Computed properties of Mn3Co5Pd2 (P3m1)

This crystal was modelled from Fe3Co5Pd2 (P3m1; itself made from Co by substitution) by replacing Fe by Mn.

Method
VASP relaxed the cell in r2SCAN, with PBE PAW potentials (Mn_pv, Co, Pd), a 500 eV cutoff, Gaussian smearing of 0.1 eV. A copy was also relaxed with PBEsol (VASP) and the machine-learned potential PET-OMat-S.

Computing times, on virtual CPUs of a shared Intel Xeon server
Method | k-points | One run
r2SCAN (VASP) | 13×13×2 | 6.3 min on 16 CPUs
PBEsol (VASP) | 13×13×2 | 3.6 min on 8 CPUs
mTASK (VASP) | 13×13×2 | 48 min on 8 CPUs
PET-OMat-S | n/a | under 1 s on 1 CPU
One run is the wall time to compute the 10-atom cell from scratch, at fixed geometry with those k-points, plus any analysis of its bands, orbitals and charges, which differs between methods.

r2SCAN tends to overstate a metal's moments. The formation energy's elemental references include antiferromagnetic fcc Mn. The spins were started parallel, and another order may lie lower.

Properties
Property | Method and value
Formation energy (eV/atom) | r2SCAN gives 0.059, PBEsol gives 0.116, PET-OMat-S gives 0.107
Spin moment per atom (μB) | r2SCAN gives 2.12, PBEsol gives 0.55
Volume per atom (Å³) | r2SCAN gives 12.91, PBEsol gives 11.19, PET-OMat-S gives 11.72
Bulk modulus (GPa) | PET-OMat-S gives 166

It has no band gap in r2SCAN, and the states at the Fermi level are mainly Co d.

Stability
At 0 K, PET-OMat-S finds no imaginary vibration at the zone centre. In r2SCAN it is unstable against its elements.

Structure
The crystal is trigonal (P3m1). Its primitive cell in POSCAR format:
Mn3Co5Pd2
1.0
2.698 0 0
-1.349 2.3366 0
0 0 20.4731
Mn Co Pd
3 5 2
Direct
0.6667 0.3333 0.3421
0.6667 0.3333 0.5402
0.6667 0.3333 0.9634
0.3333 0.6667 0.0616
0.6667 0.3333 0.1525
0.3333 0.6667 0.2438
0.3333 0.6667 0.4414
0.6667 0.3333 0.7516
0.3333 0.6667 0.6488
0.3333 0.6667 0.8547